Relaxed structures: Ti2Pt2Cu2InAl

In Ti2Pt2Cu2InAl, every Cu atom was replaced by Ni, Pd, Ag or Au. Each began in the structure of Ti2Pt2Cu2InAl, and the atoms and the lattice relaxed within its symmetry.

Ti2Pt2Cu2InAl (P-4m2), relaxed in rMS-RPBEl (VASP):
{"group": "P-4m2", "cell": {"a": 4.35, "c": 6.378}, "sites": [["Al", "1d", 0, 0, 0.5], ["Cu", "2g", 0, 0.5, 0.7293], ["In", "1b", 0.5, 0.5, 0], ["Pt", "2g", 0, 0.5, 0.2703], ["Ti", "1a", 0, 0, 0], ["Ti", "1c", 0.5, 0.5, 0.5]]}

Ti2Pt2Cu2InAl (P-4m2), relaxed in vdW-DF2 (SIESTA):
{"group": "P-4m2", "cell": {"a": 4.435, "c": 6.725}, "sites": [["Al", "1d", 0, 0, 0.5], ["Cu", "2g", 0, 0.5, 0.7309], ["In", "1b", 0.5, 0.5, 0], ["Pt", "2g", 0, 0.5, 0.2772], ["Ti", "1a", 0, 0, 0], ["Ti", "1c", 0.5, 0.5, 0.5]]}

Ti2Pt2Ni2InAl (P-4m2), relaxed in PBEsol (our DFT code):
{"group": "P-4m2", "cell": {"a": 4.217, "c": 6.502}, "sites": [["Al", "1d", 0, 0, 0.5], ["In", "1b", 0.5, 0.5, 0], ["Ni", "2g", 0, 0.5, 0.723], ["Pt", "2g", 0, 0.5, 0.2705], ["Ti", "1a", 0, 0, 0], ["Ti", "1c", 0.5, 0.5, 0.5]]}

Ti2Pt2Ni2InAl (P-4m2), relaxed in HSE06 (our DFT code):
{"group": "P-4m2", "cell": {"a": 4.258, "c": 6.44}, "sites": [["Al", "1d", 0, 0, 0.5], ["In", "1b", 0.5, 0.5, 0], ["Ni", "2g", 0, 0.5, 0.7189], ["Pt", "2g", 0, 0.5, 0.2677], ["Ti", "1a", 0, 0, 0], ["Ti", "1c", 0.5, 0.5, 0.5]]}

Ti2Pt2Pd2InAl (P-4m2), relaxed in PBEsol (our DFT code):
{"group": "P-4m2", "cell": {"a": 4.273, "c": 6.788}, "sites": [["Al", "1d", 0, 0, 0.5], ["In", "1b", 0.5, 0.5, 0], ["Pd", "2g", 0, 0.5, 0.7357], ["Pt", "2g", 0, 0.5, 0.2774], ["Ti", "1a", 0, 0, 0], ["Ti", "1c", 0.5, 0.5, 0.5]]}

Ti2Pt2Pd2InAl (P-4m2), relaxed in HSE06 (our DFT code):
{"group": "P-4m2", "cell": {"a": 4.353, "c": 6.624}, "sites": [["Al", "1d", 0, 0, 0.5], ["In", "1b", 0.5, 0.5, 0], ["Pd", "2g", 0, 0.5, 0.7248], ["Pt", "2g", 0, 0.5, 0.2685], ["Ti", "1a", 0, 0, 0], ["Ti", "1c", 0.5, 0.5, 0.5]]}

Ti2Pt2Ag2InAl (P-4m2), relaxed in PBEsol (our DFT code):
{"group": "P-4m2", "cell": {"a": 4.38, "c": 6.708}, "sites": [["Ag", "2g", 0, 0.5, 0.7395], ["Al", "1d", 0, 0, 0.5], ["In", "1b", 0.5, 0.5, 0], ["Pt", "2g", 0, 0.5, 0.2745], ["Ti", "1a", 0, 0, 0], ["Ti", "1c", 0.5, 0.5, 0.5]]}

Ti2Pt2Ag2InAl (P-4m2), relaxed in HSE06 (our DFT code):
{"group": "P-4m2", "cell": {"a": 4.436, "c": 6.634}, "sites": [["Ag", "2g", 0, 0.5, 0.7376], ["Al", "1d", 0, 0, 0.5], ["In", "1b", 0.5, 0.5, 0], ["Pt", "2g", 0, 0.5, 0.2708], ["Ti", "1a", 0, 0, 0], ["Ti", "1c", 0.5, 0.5, 0.5]]}

Ti2Pt2Au2InAl (P-4m2), relaxed in PBEsol (our DFT code):
{"group": "P-4m2", "cell": {"a": 4.357, "c": 6.872}, "sites": [["Al", "1d", 0, 0, 0.5], ["Au", "2g", 0, 0.5, 0.7445], ["In", "1b", 0.5, 0.5, 0], ["Pt", "2g", 0, 0.5, 0.2875], ["Ti", "1a", 0, 0, 0], ["Ti", "1c", 0.5, 0.5, 0.5]]}

Ti2Pt2Au2InAl (P-4m2), relaxed in rMS-RPBEl (VASP):
{"group": "P-4m2", "cell": {"a": 4.415, "c": 6.789}, "sites": [["Al", "1d", 0, 0, 0.5], ["Au", "2g", 0, 0.5, 0.738], ["In", "1b", 0.5, 0.5, 0], ["Pt", "2g", 0, 0.5, 0.2827], ["Ti", "1a", 0, 0, 0], ["Ti", "1c", 0.5, 0.5, 0.5]]}

Ti2Pt2Au2InAl (P-4m2), relaxed in HSE06 (our DFT code):
{"group": "P-4m2", "cell": {"a": 4.445, "c": 6.689}, "sites": [["Al", "1d", 0, 0, 0.5], ["Au", "2g", 0, 0.5, 0.7401], ["In", "1b", 0.5, 0.5, 0], ["Pt", "2g", 0, 0.5, 0.2866], ["Ti", "1a", 0, 0, 0], ["Ti", "1c", 0.5, 0.5, 0.5]]}

Ti2Pt2Au2InAl (P-4m2), relaxed in vdW-DF2 (SIESTA):
{"group": "P-4m2", "cell": {"a": 4.54, "c": 7.182}, "sites": [["Al", "1d", 0, 0, 0.5], ["Au", "2g", 0, 0.5, 0.7497], ["In", "1b", 0.5, 0.5, 0], ["Pt", "2g", 0, 0.5, 0.2995], ["Ti", "1a", 0, 0, 0], ["Ti", "1c", 0.5, 0.5, 0.5]]}

Ti2Pt2Au2InAl (P-4m2), held on the lattice of Ti2Pt2Cu2InAl, relaxed in r2SCAN (our DFT code):
{"group": "P-4m2", "cell": {"a": 4.341, "c": 6.389}, "sites": [["Al", "1d", 0, 0, 0.5], ["Au", "2g", 0, 0.5, 0.7385], ["In", "1b", 0.5, 0.5, 0], ["Pt", "2g", 0, 0.5, 0.2758], ["Ti", "1a", 0, 0, 0], ["Ti", "1c", 0.5, 0.5, 0.5]]}

Ti2Pt2Au2InAl (P-4m2), held on the lattice of Ti2Pt2Cu2InAl, relaxed in PBEsol (our DFT code):
{"group": "P-4m2", "cell": {"a": 4.316, "c": 6.369}, "sites": [["Al", "1d", 0, 0, 0.5], ["Au", "2g", 0, 0.5, 0.738], ["In", "1b", 0.5, 0.5, 0], ["Pt", "2g", 0, 0.5, 0.2748], ["Ti", "1a", 0, 0, 0], ["Ti", "1c", 0.5, 0.5, 0.5]]}

Ti2Pt2Au2InAl (P-4m2), held on the lattice of Ti2Pt2Cu2InAl, relaxed in HSE06 (our DFT code):
{"group": "P-4m2", "cell": {"a": 4.357, "c": 6.335}, "sites": [["Al", "1d", 0, 0, 0.5], ["Au", "2g", 0, 0.5, 0.7363], ["In", "1b", 0.5, 0.5, 0], ["Pt", "2g", 0, 0.5, 0.275], ["Ti", "1a", 0, 0, 0], ["Ti", "1c", 0.5, 0.5, 0.5]]}
